Crystal record: Co4PtNi (P-6m2)

Co4PtNi was modelled from Co4PdNi (P-6m2; itself made from Co by substitution) by replacing Pd by Pt.

r2SCAN: meta-GGA DFT (our DFT code), gave the structure
HSE06: hybrid DFT (our DFT code), relaxed for itself
PBEsol: plane-wave DFT (our DFT code), relaxed for itself
MACE-MPA-0: machine-learned potential, relaxed for itself

Computing times, on virtual CPUs of a shared AMD EPYC server
Method | k-points | One run
r2SCAN (our DFT code) | 16×16×3 | 2.6 min on 1 CPU
r2SCAN (VASP) | 16×16×3 | not given
PBEsol (our DFT code) | 16×16×3 | 85 s on 1 CPU
r2SCAN+SOC (VASP) | 16×16×3 | not given
r2SCAN+rVV10 (VASP) | 16×16×3 | not given
MS-B86bl (VASP) | 16×16×3 | not given
HSEsol (our DFT code) | 13×13×3 | 67 s on 12 CPUs
HSE06 (our DFT code) | 13×13×3 | 86 s on 12 CPUs
MACE-MPA-0 | n/a | under 1 s on 1 CPU
PBEsol+DMFT (w2dynamics) | 26×26×6 | not given
One run is the wall time to compute the 6-atom cell from scratch, at fixed geometry with those k-points, plus any analysis of its bands, orbitals and charges, which differs between methods. DMFT's k-points and times are for primitive cells, which can have fewer atoms, and one run covers its bands and all the iterations of its loop.

r2SCAN tends to overstate a metal's moments. HSE06 tends to make a metal's bands too wide and its moments too large, so a GGA is often nearer to measurement. The density of states is a broadened average over interpolated bands, and can be 20% or more from the value at the Fermi level itself. The spins were started parallel, and another order may lie lower.

Property | r2SCAN | HSE06 | PBEsol | MACE-MPA-0
Formation energy (eV/atom) | −0.006 | −0.213 | 0.037 | 0.036
Spin moment per atom (μB) | 1.40 | 1.62 | 1.30 | n/a
Volume per atom (Å³) | 11.72 | 12.87 | 11.46 | 12.02
Bulk modulus (GPa) | 227 | n/a | 241 | 203
Density of states at E_F (states/eV per atom) | 0.58 | 0.32 | 0.78 | n/a
Shear modulus (GPa) | 112 | n/a | 117 | 94

It has no band gap in r2SCAN, and the states at the Fermi level are mainly Co d and Ni d. It has none in HSEsol or HSE06 either. The force field EAM disagrees on the shear modulus, giving 58 GPa. Dynamical mean-field theory (PBEsol+DMFT in w2dynamics; U = 7.3 eV and J = 0.88 eV on Co d; U = 8.5 eV and J = 0.93 eV on Ni d) describes the paramagnet at 600 K. Such results depend on U and J. The paramagnet is a metal whose quasiparticles are damped, so its mass enhancement is rough. It has a mass enhancement of 2.5 and unscreened d moments of up to 1.1 μB.

At 0 K, PBEsol finds no imaginary vibration at the zone centre.

The crystal is hexagonal (P-6m2). Its primitive cell in POSCAR format:
Co4PtNi
1.0
2.5764 0 0
-1.2882 2.2312 0
0 0 12.2368
Co Ni Pt
4 1 1
Direct
0.3333 0.6667 0.8184
0.3333 0.6667 0.1816
0.6667 0.3333 0.3373
0.6667 0.3333 0.6627
0.3333 0.6667 0.5
0.6667 0.3333 0